Relaxed structures: CdS

A uniaxial stress strained CdS along [001]. Positive strain is tensile. The atoms and the rest of the lattice relaxed, so that the only stress is the imposed one.

CdS (F-43m), -2% uniaxial strain along [001], relaxed in PBEsol (VASP):
{"group": "I-4m2", "cell": {"a": 4.16, "c": 5.716}, "sites": [["Cd", "2a", 0, 0, 0], ["S", "2d", 0, 0.5, 0.75]]}

CdS (F-43m), -2% uniaxial strain along [001], relaxed in PBE+D3 (CP2K):
{"group": "I-4m2", "cell": {"a": 4.203, "c": 5.776}, "sites": [["Cd", "2a", 0, 0, 0], ["S", "2d", 0, 0.5, 0.75]]}

CdS (F-43m), -1% uniaxial strain along [001], relaxed in PBEsol (VASP):
{"group": "I-4m2", "cell": {"a": 4.142, "c": 5.774}, "sites": [["Cd", "2a", 0, 0, 0], ["S", "2d", 0, 0.5, 0.75]]}

CdS (F-43m), -1% uniaxial strain along [001], relaxed in PBE+D3 (CP2K):
{"group": "I-4m2", "cell": {"a": 4.185, "c": 5.835}, "sites": [["Cd", "2a", 0, 0, 0], ["S", "2d", 0, 0.5, 0.75]]}

CdS (F-43m), +1% uniaxial strain along [001], relaxed in PBEsol (VASP):
{"group": "I-4m2", "cell": {"a": 4.107, "c": 5.891}, "sites": [["Cd", "2a", 0, 0, 0], ["S", "2d", 0, 0.5, 0.75]]}

CdS (F-43m), +1% uniaxial strain along [001], relaxed in PBE+D3 (CP2K):
{"group": "I-4m2", "cell": {"a": 4.15, "c": 5.953}, "sites": [["Cd", "2a", 0, 0, 0], ["S", "2d", 0, 0.5, 0.75]]}

CdS (F-43m), +2% uniaxial strain along [001], relaxed in PBEsol (VASP):
{"group": "I-4m2", "cell": {"a": 4.09, "c": 5.949}, "sites": [["Cd", "2a", 0, 0, 0], ["S", "2d", 0, 0.5, 0.75]]}

CdS (F-43m), +2% uniaxial strain along [001], relaxed in PBE+D3(BJ) (Quantum ESPRESSO):
{"group": "I-4m2", "cell": {"a": 4.101, "c": 5.968}, "sites": [["Cd", "2a", 0, 0, 0], ["S", "2d", 0, 0.5, 0.75]]}

CdS (F-43m), +2% uniaxial strain along [001], relaxed in PBE+D3 (CP2K):
{"group": "I-4m2", "cell": {"a": 4.132, "c": 6.012}, "sites": [["Cd", "2a", 0, 0, 0], ["S", "2d", 0, 0.5, 0.75]]}

CdS (F-43m), +2% uniaxial strain along [001], other dimensions held, relaxed in PBEsol (VASP):
{"group": "I-4m2", "cell": {"a": 4.124, "c": 5.949}, "sites": [["Cd", "2a", 0, 0, 0], ["S", "2d", 0, 0.5, 0.75]]}

CdS (F-43m), +2% uniaxial strain along [001], other dimensions held, relaxed in PBE+D3 (CP2K):
{"group": "I-4m2", "cell": {"a": 4.168, "c": 6.012}, "sites": [["Cd", "2a", 0, 0, 0], ["S", "2d", 0, 0.5, 0.75]]}
